Relaxed structures: Nb2CoNiSi2

In Nb2CoNiSi2, every Co atom was replaced by Ru, Ir or Pt. Each began in the structure of Nb2CoNiSi2, and the atoms and the lattice relaxed within its symmetry.

Nb2CoNiSi2 (R-3m), unstable to distortion according to a learned potential, relaxed in PBEsol (VASP):
{"group": "R-3m", "cell": {"a": 3.761, "c": 22.059}, "sites": [["Co", "3a", 0, 0, 0], ["Nb", "6c", 0, 0, 0.382], ["Ni", "3b", 0, 0, 0.5], ["Si", "6c", 0, 0, 0.1271]]}

Nb2CoNiSi2 (R-3m), unstable to distortion according to a learned potential, relaxed in vdW-DF-cx (SIESTA):
{"group": "R-3m", "cell": {"a": 3.783, "c": 22.097}, "sites": [["Co", "3a", 0, 0, 0], ["Nb", "6c", 0, 0, 0.3819], ["Ni", "3b", 0, 0, 0.5], ["Si", "6c", 0, 0, 0.1263]]}

Nb2RuNiSi2 (R-3m), relaxed in vdW-DF-cx (SIESTA):
{"group": "R-3m", "cell": {"a": 3.94, "c": 21.759}, "sites": [["Nb", "6c", 0, 0, 0.3832], ["Ni", "3b", 0, 0, 0.5], ["Ru", "3a", 0, 0, 0], ["Si", "6c", 0, 0, 0.1272]]}

Nb2IrNiSi2 (R-3m), unstable to distortion according to a learned potential, relaxed in vdW-DF-cx (SIESTA):
{"group": "R-3m", "cell": {"a": 3.892, "c": 22.564}, "sites": [["Ir", "3a", 0, 0, 0], ["Nb", "6c", 0, 0, 0.3862], ["Ni", "3b", 0, 0, 0.5], ["Si", "6c", 0, 0, 0.1283]]}

Nb2PtNiSi2 (R-3m), held on the lattice of Nb2CoNiSi2, relaxed in PBEsol (VASP):
{"group": "R-3m", "cell": {"a": 3.761, "c": 22.06}, "sites": [["Nb", "6c", 0, 0, 0.3891], ["Ni", "3b", 0, 0, 0.5], ["Pt", "3a", 0, 0, 0], ["Si", "6c", 0, 0, 0.1306]]}

Nb2PtNiSi2 (R-3m), held on the lattice of Nb2CoNiSi2, relaxed in vdW-DF-cx (SIESTA):
{"group": "R-3m", "cell": {"a": 3.783, "c": 22.095}, "sites": [["Nb", "6c", 0, 0, 0.3891], ["Ni", "3b", 0, 0, 0.5], ["Pt", "3a", 0, 0, 0], ["Si", "6c", 0, 0, 0.1301]]}
